Relaxed structures: InGa3AlSb5

One point defect at a time was put into InGa3AlSb5: Al-on-Ga antisite (site 2 of 3); Sb vacancy (next to 1 Al and 3 Ga); Sb vacancy (next to 4 Ga). The perfect cell has 30 atoms. Its lattice was held, and the atoms relaxed.

InGa3AlSb5 (Cm), relaxed in PBE (VASP):
{"group": "Cm", "cell": {"a": 7.725, "b": 4.46, "c": 18.379, "beta": 98.05}, "sites": [["Al", "2a", 0.4007, 0, 0.202], ["Ga", "2a", 0.002, 0, 0.0061], ["Ga", "2a", 0.1977, 0, 0.5932], ["Ga", "2a", 0.2993, 0.5, 0.3979], ["In", "2a", 0.1006, 0.5, 0.8018], ["Sb", "2a", 0.0515, 0, 0.1543], ["Sb", "2a", 0.1527, 0.5, 0.9584], ["Sb", "2a", 0.2469, 0, 0.7406], ["Sb", "2a", 0.3485, 0.5, 0.5456], ["Sb", "2a", 0.4501, 0, 0.3501]]}

A neutral Al-on-Ga antisite (site 2 of 3) in InGa3AlSb5 (Cm), 30-atom cell, relaxed in PBE (VASP):
30
Lattice="0 -7.725 0 -6.6901 -3.8625 0 2.23 -1.2875 -18.1982" pbc="T T T"
Sb -4.46 -10.301 -17.441
Sb -2.229 -6.438 -17.44
Sb 0.001 -2.575 -17.441
In -4.459 -10.302 -14.591
In -2.23 -6.437 -14.59
In 0.002 -2.575 -14.591
Sb -4.459 -7.727 -13.478
Sb 0 -7.725 -13.478
Sb -2.228 -3.862 -13.478
Ga -4.46 -7.725 -10.796
Ga -0.001 -7.725 -10.796
Ga -2.23 -3.862 -10.796
Sb -2.231 -9.012 -9.931
Sb -4.461 -5.15 -9.935
Sb 0 -5.15 -9.931
Ga -2.23 -9.012 -7.244
Al -4.461 -5.15 -7.241
Ga -0.001 -5.15 -7.244
Sb -4.461 -10.296 -6.371
Sb -2.228 -6.439 -6.37
Sb -0.004 -2.576 -6.371
Al -4.46 -10.299 -3.674
Al -2.229 -6.438 -3.674
Al -0.001 -2.576 -3.674
Sb -4.46 -7.725 -2.806
Sb 0 -7.725 -2.806
Sb -2.231 -3.862 -2.806
Ga -4.46 -7.725 -0.11
Ga 0.001 -7.726 -0.11
Ga -2.23 -3.862 -0.11

A neutral Sb vacancy (next to 1 Al and 3 Ga) in InGa3AlSb5 (Cm), 30-atom cell, relaxed in PBE (VASP):
29
Lattice="0 -7.725 0 -6.6901 -3.8625 0 2.23 -1.2875 -18.1982" pbc="T T T"
Sb -4.354 -10.317 -17.514
Sb -2.182 -6.465 -17.492
Sb 0.068 -2.658 -17.514
In -4.432 -10.296 -14.616
In -2.259 -6.421 -14.587
In 0.01 -2.602 -14.616
Sb -0.005 -7.722 -13.496
Sb -4.471 -7.751 -13.4
Sb -2.213 -3.84 -13.4
Ga -0.147 -7.64 -10.769
Ga -4.546 -7.76 -10.646
Ga -2.242 -3.771 -10.646
Sb -4.541 -5.103 -9.981
Sb -2.285 -8.902 -9.654
Sb -0.123 -5.158 -9.654
Ga -4.882 -4.906 -7.349
Ga -2.237 -8.513 -6.799
Ga -0.437 -5.393 -6.799
Sb -4.489 -10.172 -6.362
Sb -0.125 -2.614 -6.362
Al -1.982 -6.581 -4.286
Al -4.314 -10.399 -3.702
Al 0.159 -2.652 -3.702
Sb -4.21 -7.759 -2.993
Sb -2.075 -4.062 -2.993
Sb 0.095 -7.78 -2.919
Ga -4.328 -7.735 -0.251
Ga -2.155 -3.972 -0.251
Ga -6.659 -3.88 -0.195

A neutral Sb vacancy (next to 4 Ga) in InGa3AlSb5 (Cm), 30-atom cell, relaxed in PBE (VASP):
29
Lattice="0 -7.725 0 -6.6901 -3.8625 0 2.23 -1.2875 -18.1982" pbc="T T T"
Sb -2.245 -6.456 -17.48
Sb 0.019 -2.59 -17.451
Sb -4.464 -10.279 -17.361
In -2.35 -6.411 -14.609
In 0.119 -2.545 -14.58
In -4.466 -9.987 -14.444
Sb -0.006 -7.625 -13.581
Sb -2.235 -3.77 -13.592
Sb -4.453 -7.496 -13.084
Ga -0.483 -7.425 -11.005
Ga -1.782 -3.575 -11.007
Ga -4.473 -7.028 -10.2
Sb -2.335 -8.945 -9.855
Sb 0.079 -5.085 -9.849
Ga -4.462 -5.512 -7.648
Ga -2.2 -9.232 -7.165
Ga -0.04 -5.365 -7.158
Sb -4.466 -10.614 -6.537
Sb -2.279 -6.641 -6.389
Sb 0.045 -2.77 -6.381
Al -4.467 -10.457 -3.792
Al -2.269 -6.544 -3.686
Al 0.02 -2.676 -3.674
Sb -4.469 -7.876 -2.83
Sb -0.011 -7.808 -2.831
Sb -2.237 -3.962 -2.834
Ga -4.47 -7.771 -0.11
Ga -0.001 -7.707 -0.105
Ga -2.22 -3.883 -0.11
